HfAu4Al (Cmmm)

This crystal was modelled from HfAu4Ga (C2/m) by replacing Ga by Al.

The DFT code relaxed the cell in PBEsol, with the DFT code's soft PAW datasets, plane waves to 420 eV, Gaussian smearing of 0.1 eV. A copy was also relaxed with the machine-learned potential PET-MAD-S 1.6.

Computing times, on virtual CPUs of a shared AMD EPYC server
Method | k-points | One run
PBEsol | 9×9×8 | 63 s on 1 CPU
r2SCAN | 9×9×8 | 94 s on 1 CPU
HSE06 | 7×7×7 | 79 s on 6 CPUs
HSE03 | 7×7×7 | 57 s on 6 CPUs
PET-MAD-S 1.6 | n/a | under 1 s on 1 CPU
One run is the wall time to compute the 6-atom cell from scratch, at fixed geometry with those k-points, plus any analysis of its bands, orbitals and charges, which differs between methods.

The plasma energy is the unscreened one, from the bands' slopes on the Fermi surface, which was sampled on a fine grid of its own, and not on the k-mesh. It is not the plasmon's energy, which is shifted by transitions between bands. Among metals that have been measured, Drude fits to optical data mostly come within 10% of such values for simple and noble metals. They are up to about 40% lower for transition metals and their compounds, and lower still for strongly correlated ones. The mean over directions is a root mean square. Spin-orbit coupling can matter with Au and Hf: in tests on metals with 5d elements, it lowered the plasma energy by 5% typically and 17% at most. The resistivity is only the part that phonons cause in a perfect, ordered crystal, by the Boltzmann equation with harmonic phonons and no thermal expansion. In tests, half of 74 compounds measured 1.1 to 2 times r2SCAN's value, or 1.2 to 2.1 times PBEsol's, in part from their defects. A quarter measured more, carbides often several times as much, and a few about a third less than was computed. Spin-orbit coupling is left out, and can matter with Au or Hf: in tests with Ta, W, Re, Ir and Pt, leaving it out put the resistivity 4 to 36% low. The mean over directions is the inverse of the mean conductivity, and is near a polycrystal's value.

The crystal is orthorhombic (Cmmm). Its primitive cell in POSCAR format:
HfAu4Al
1.0
4.2967 -2.4456 0.0386
4.2967 2.4456 0.0386
-0.0439 0 4.8807
Al Hf Au
1 1 4
Direct
0.5 0.5 0.5
0 0 0
0.1649 0.1649 0.5
0.8351 0.8351 0.5
0.336 0.336 0
0.664 0.664 0

At 0 K, PBEsol finds no imaginary vibration in a supercell of 162 atoms, though PET-MAD-S 1.6 finds a vibration that is very soft or unstable.

Method | Formation energy (eV/atom) | Volume per atom (Å³) | Resistivity from phonons at 300 K (mean over directions), in μΩ cm | Drude plasma energy (mean over directions), in eV
PBEsol | −0.521 | 17.10 | 13.8 | 4.19
PET-MAD-S 1.6 | −0.474 | 17.51 | n/a | n/a

It has no band gap in PBEsol. It has none in HSE06 or HSE03 either.